Cubic LiHfPtGa from first principles

This crystal was modelled from LiHfPtAl (F-43m) by replacing Al by Ga.

Structure relaxed by r2SCAN in the program VASP. Relaxed separately: the hybrid HSE06 (VASP) and PBEsol (Quantum ESPRESSO).

Computing times, on virtual CPUs of a shared Intel Xeon server
Method | k-points | One run
r2SCAN (VASP) | 8×8×8 | not given
PBEsol (Quantum ESPRESSO) | 8×8×8 | 1.7 min on 1 CPU
TASK (GPAW) | 8×8×8 | not given
r2SCAN+rVV10 (VASP) | 8×8×8 | not given
DD-RSH-CAM (VASP) | 5×5×5 | not given
HSE06 (VASP) | 4×4×4 | not given
RPA@r2SCAN (VASP) | n/a | not given
One run is the wall time to compute the 4-atom cell from scratch, at fixed geometry with those k-points, plus any analysis of its bands, orbitals and charges, which differs between methods. One run of DD-RSH-CAM (VASP) leaves out the run for its permittivity. Semilocal runs correct the energies, forces and stresses of HSE06 (VASP) for a coarse k-mesh, and a single run's time leaves them out. The RPA's time for a cell covers about twenty starts of its program, on the primitive cell and several k-meshes, which count as one run.

Spin-orbit coupling is left out of the gap, though the crystal holds Pt. A mobility here is the drift mobility that phonons alone allow, with no impurities, defects or alloy disorder; a Hall mobility can be 0.6 to 2 times that. It is from the Boltzmann equation at the r2SCAN geometry, with bands fitted to a separate HSE06 run and spin–orbit coupling added. The phonons and couplings are PBEsol's, as the program for them takes no meta-GGA. The phonons are adjusted to match the speeds of sound and zone-centre vibrations of r2SCAN (VASP), and PBEsol's permittivity is lowered by a rule tuned to measured ones. In tests with r2SCAN the mobility was 0.7 to 1.2 times the highest measured one for the purest crystals (Si, Ge, GaAs and InP). Across 33 crystals this ratio was typically 1.3, as it was with PBEsol, and between 0.8 and 5 in four cases out of five. A change of under about 10% can be numerical. The HSE06 k-mesh is coarse, which can put its gap about 0.05 eV off.

The crystal is cubic, F-43m (No. 216), with a = 6.260 Å. Its sites are Li 4a (0, 0, 0); Ga 4d (1/4, 1/4, 3/4); Hf 4c (1/4, 1/4, 1/4); Pt 4b (0, 0, 1/2).

At 0 K, r2SCAN finds no imaginary vibration at the zone centre. The RPA's numerical error is about 5 meV per atom in a crystal with a clear gap and 15 in one without, or at times three times that, so it doesn't resolve smaller differences. In RPA@r2SCAN (VASP), at the r2SCAN geometry, this crystal's formation energy from the elements is −0.849 eV/atom.

Method | Band gap (eV) | Formation energy (eV/atom) | Volume per atom (Å³) | Electron mobility at 300 K (mean over directions), in cm²/(V s)
r2SCAN | 1.60 | −0.915 | 15.33 | 21.4
HSE06 | 1.82 | −0.971 | 15.32 | n/a
PBEsol | 1.42 | −0.842 | 15.25 | n/a

In r2SCAN the gap is indirect; the valence edge is mainly Hf d and Pt p; the conduction edge is mainly Pt d and Hf d.